Relaxed structures: Cr3Co

The outermost plane of Co on both faces of a (001) film of Cr3Co was replaced by Fe, Ni or Cu. The film has 16 atoms in its cell. They relaxed, at the in-plane lattice that an earlier step gave it.

A (001) film of Cr3Co, about 8 Å thick ({110} on the underlying cubic axes), spin-polarized, relaxed in PBEsol (doubtful):
16
Lattice="4.8731 -0.0006 0 -1.666 4.5795 0 0 0 18.9744" pbc="T T F"
Cr 1.606 0.534 6.501
Cr 3.254 2.887 6.501
Cr 4.061 0.568 6.618
Co 0.819 2.839 6.638
Cr -0.025 1.678 8.477
Co 2.39 1.739 8.469
Cr -0.807 3.978 8.486
Cr 1.622 4.029 8.477
Cr 1.585 0.55 10.497
Cr 4.014 0.601 10.489
Co 0.818 2.84 10.505
Cr 3.232 2.901 10.497
Co 2.389 1.74 12.337
Cr -0.854 4.011 12.356
Cr -0.047 1.692 12.474
Cr 1.601 4.045 12.474

A (001) film of Cr3Co, about 8 Å thick ({110} on the underlying cubic axes), with Fe for the outermost Co, spin-polarized, relaxed in PBEsol (doubtful):
16
Lattice="4.8731 -0.0006 0 -1.666 4.5795 0 0 0 18.9708" pbc="T T F"
Cr 1.623 0.523 6.503
Cr 3.271 2.875 6.503
Cr 4.072 0.561 6.585
Fe 0.836 2.827 6.614
Cr -0.01 1.683 8.461
Co 2.41 1.725 8.485
Cr -0.809 3.98 8.498
Cr 1.622 4.012 8.461
Cr 1.585 0.566 10.51
Cr 4.016 0.599 10.473
Co 0.797 2.854 10.486
Cr 3.217 2.895 10.51
Fe 2.372 1.751 12.357
Cr -0.865 4.018 12.386
Cr -0.063 1.704 12.468
Cr 1.584 4.056 12.468

A (001) film of Cr3Co, about 8 Å thick ({110} on the underlying cubic axes), with Ni for the outermost Co, spin-polarized, relaxed in PBEsol (doubtful):
16
Lattice="4.8731 -0.0006 0 -1.666 4.5795 0 0 0 18.9708" pbc="T T F"
Cr 1.588 0.559 6.479
Cr 3.224 2.896 6.479
Cr 4.052 0.575 6.627
Ni 0.791 2.859 6.59
Cr -0.025 1.677 8.492
Co 2.384 1.743 8.46
Cr -0.798 3.971 8.486
Cr 1.623 4.03 8.492
Cr 1.584 0.549 10.479
Cr 4.005 0.608 10.485
Co 0.823 2.836 10.511
Cr 3.232 2.902 10.479
Cr -0.845 4.004 12.343
Ni 2.416 1.72 12.381
Cr -0.017 1.683 12.492
Cr 1.619 4.02 12.492

A (001) film of Cr3Co, about 8 Å thick ({110} on the underlying cubic axes), with Cu for the outermost Co, spin-polarized, relaxed in PBEsol (doubtful):
16
Lattice="4.8731 -0.0006 0 -1.666 4.5795 0 0 0 18.9708" pbc="T T F"
Cu 0.761 2.88 6.44
Cr 1.576 0.585 6.491
Cr 3.196 2.898 6.491
Cr 4.049 0.576 6.62
Cr -0.011 1.691 8.49
Co 2.389 1.739 8.464
Cr -0.793 3.968 8.507
Cr 1.614 4.011 8.49
Cr 1.593 0.567 10.48
Cr 4 0.611 10.464
Co 0.818 2.84 10.507
Cr 3.218 2.887 10.48
Cr -0.842 4.002 12.351
Cr 0.012 1.681 12.48
Cu 2.446 1.699 12.531
Cr 1.631 3.993 12.48
